Computed properties of Li5AuCl6 (C2/m)

This crystal was derived from Li5AgCl6 (C2/m; itself made from LiCl by substitution) by replacing Ag by Au.

Method
The geometry is from LDA (VASP, 520 eV cutoff) under symmetry constraints. Single-point runs followed with the hybrid HSE06@PBE (GPAW). Values from the machine-learned potential PET-MAD-S 1.6 follow a separate relaxation.

Computing times, on virtual CPUs of a shared server
Method | k-points | One run
LDA (VASP) | 8×5×8 | not given
r2SCAN (GPAW) | 8×5×8 | 19 min on 8 CPUs
HSE06@PBE (GPAW) | 4×3×4 | 14 min on 2 CPUs
PET-MAD-S 1.6 | n/a | under 1 s on 1 CPU
One run is the wall time to compute the 12-atom cell from scratch, at fixed geometry with those k-points, plus any analysis of its bands, orbitals and charges, which differs between methods.

A machine-learned potential finds that this structure, once disturbed, distorts and gains at least 24 meV per atom. The HSE06@PBE k-mesh misses a band edge, which was reached by a step of 0.09 eV along the LDA bands.

Structure
The crystal is monoclinic (C2/m). Its primitive cell in extended XYZ format, in Å:
12
Lattice="0 0 3.5527 -0.3136 6.2888 0 -8.9118 -2.6828 -1.7764" pbc="T T T"
Li -2.983 -0.678 0
Li -6.243 4.284 1.776
Li -3.326 2.285 1.776
Li -5.9 1.321 0
Li -0.157 3.144 0
Cl -4.692 3.47 0
Cl -7.278 2.044 1.776
Cl -1.711 4.464 1.776
Cl -4.533 0.136 1.776
Cl -7.514 -0.857 0
Cl -1.947 1.562 0
Au 0 0 1.776

Properties
Property | LDA | HSE06@PBE | PET-MAD-S 1.6
Band gap (eV) | 3.00 | 4.36 | n/a
Formation energy (eV/atom) | −1.664 | n/a | −1.727
Volume per atom (Å³) | 16.84 | n/a | 18.63
Bulk modulus (GPa) | n/a | n/a | 27

In LDA the gap is direct; the valence edge is mainly Cl p and Au d; the conduction edge is mainly Au s, Cl p and Au d.

Stability
At 0 K, PET-MAD-S 1.6 finds it unstable, with imaginary vibration at the zone centre (down to 112i cm⁻¹).